Relaxed structures: Cs2LiYCl6

In Cs2LiYCl6, every Y atom was replaced by In or Lu. Each began in the structure of Cs2LiYCl6, and the atoms and the lattice relaxed within its symmetry.

Cs2LiYCl6 (Fm-3m), relaxed in AM05 (Quantum ESPRESSO):
{"group": "Fm-3m", "cell": {"a": 10.523}, "sites": [["Cl", "24e", 0, 0, 0.2492], ["Cs", "8c", 0.25, 0.25, 0.25], ["Li", "4b", 0, 0, 0.5], ["Y", "4a", 0, 0, 0]]}

Cs2LiYCl6 (Fm-3m), relaxed in WC (SIESTA):
{"group": "Fm-3m", "cell": {"a": 10.39}, "sites": [["Cl", "24e", 0, 0, 0.2512], ["Cs", "8c", 0.25, 0.25, 0.25], ["Li", "4b", 0, 0, 0.5], ["Y", "4a", 0, 0, 0]]}

Cs2LiInCl6 (Fm-3m), relaxed in PBE (VASP):
{"group": "Fm-3m", "cell": {"a": 10.485}, "sites": [["Cl", "24e", 0, 0, 0.2445], ["Cs", "8c", 0.25, 0.25, 0.25], ["In", "4a", 0, 0, 0], ["Li", "4b", 0, 0, 0.5]]}

Cs2LiInCl6 (Fm-3m), relaxed in AM05 (Quantum ESPRESSO):
{"group": "Fm-3m", "cell": {"a": 10.38}, "sites": [["Cl", "24e", 0, 0, 0.244], ["Cs", "8c", 0.25, 0.25, 0.25], ["In", "4a", 0, 0, 0], ["Li", "4b", 0, 0, 0.5]]}

Cs2LiInCl6 (Fm-3m), relaxed in WC (SIESTA):
{"group": "Fm-3m", "cell": {"a": 10.288}, "sites": [["Cl", "24e", 0, 0, 0.2473], ["Cs", "8c", 0.25, 0.25, 0.25], ["In", "4a", 0, 0, 0], ["Li", "4b", 0, 0, 0.5]]}

Cs2LiLuCl6 (Fm-3m), relaxed in PBE (VASP):
{"group": "Fm-3m", "cell": {"a": 10.548}, "sites": [["Cl", "24e", 0, 0, 0.2471], ["Cs", "8c", 0.25, 0.25, 0.25], ["Li", "4b", 0, 0, 0.5], ["Lu", "4a", 0, 0, 0]]}

Cs2LiLuCl6 (Fm-3m), relaxed in WC (SIESTA):
{"group": "Fm-3m", "cell": {"a": 10.317}, "sites": [["Cl", "24e", 0, 0, 0.2489], ["Cs", "8c", 0.25, 0.25, 0.25], ["Li", "4b", 0, 0, 0.5], ["Lu", "4a", 0, 0, 0]]}
